Relaxed structures: Nb2Co12P7

One point defect at a time was put into Nb2Co12P7: Co-on-P antisite (next to 9 Co); P vacancy (next to 7 Co and 2 Nb). The perfect cell has 42 atoms. Its lattice was held, and the atoms relaxed.

Nb2Co12P7 (P-6), spin-polarized, relaxed in PBEsol:
{"group": "P-6", "cell": {"a": 8.73, "c": 3.483}, "sites": [["Co", "3j", 0.1696, 0.7846, 0], ["Co", "3j", 0.397, 0.107, 0], ["Co", "3k", 0.1186, 0.5409, 0.5], ["Co", "3k", 0.2835, 0.2274, 0.5], ["Nb", "1a", 0, 0, 0], ["Nb", "1f", "2/3", "1/3", 0.5], ["P", "1c", "1/3", "2/3", 0], ["P", "3j", 0.455, 0.3774, 0], ["P", "3k", 0.0457, 0.2597, 0.5]]}

A neutral Co-on-P antisite (next to 9 Co) in Nb2Co12P7 (P-6), 42-atom cell, spin-polarized, relaxed in PBEsol:
{"group": "P-6", "cell": {"a": 8.73, "c": 6.966}, "sites": [["Co", "1c", "1/3", "2/3", 0], ["Co", "3j", 0.1697, 0.7934, 0], ["Co", "3j", 0.3973, 0.1089, 0], ["Co", "3k", 0.1747, 0.7863, 0.5], ["Co", "3k", 0.3974, 0.1086, 0.5], ["Co", "6l", 0.0924, 0.5294, 0.253], ["Co", "6l", 0.2804, 0.2257, 0.2511], ["Nb", "1a", 0, 0, 0], ["Nb", "1b", 0, 0, 0.5], ["Nb", "2i", "2/3", "1/3", 0.2485], ["P", "1d", "1/3", "2/3", 0.5], ["P", "3j", 0.4524, 0.3799, 0], ["P", "3k", 0.4539, 0.3769, 0.5], ["P", "6l", 0.0442, 0.2578, 0.2515]]}

A neutral P vacancy (next to 7 Co and 2 Nb) in Nb2Co12P7 (P-6), 42-atom cell, spin-polarized, relaxed in PBEsol:
41
Lattice="0 0 6.9657 8.7303 0 0 4.3652 7.5607 0" pbc="T T T"
Co 6.103 1.315 0
Co 2.447 1.63 0
P 4.382 2.567 0
Co 7.869 3.046 0
P 9.997 3.427 0
Co 4.673 4.673 0
Co 10.935 5.332 0
Co 7.354 6.692 0
P 9.464 6.957 0
Nb 4.419 7.523 0
P 2.069 0.343 1.735
Co 4.215 0.848 1.749
P 7.395 1.629 1.732
Co 9.473 2.143 1.739
Co 5.854 3.226 1.745
Co 3.023 3.492 1.734
Nb 8.635 5.048 1.671
P 3.649 5.6 1.739
Co 5.854 5.841 1.738
Co 10.879 7.136 1.726
Co 6.125 1.278 3.483
Co 2.43 1.637 3.483
P 4.376 2.508 3.483
Co 7.903 3.005 3.483
P 10.006 3.445 3.483
Co 4.554 4.639 3.483
P 6.685 4.737 3.483
Co 10.889 5.349 3.483
Co 7.372 6.782 3.483
P 9.475 6.95 3.483
Nb 4.4 7.52 3.483
P 2.069 0.343 5.23
Co 4.215 0.848 5.217
P 7.395 1.629 5.234
Co 9.473 2.143 5.227
Co 5.854 3.226 5.221
Co 3.023 3.492 5.232
P 3.649 5.6 5.226
Co 5.854 5.841 5.227
Co 10.879 7.136 5.24
Nb 8.635 5.048 5.295
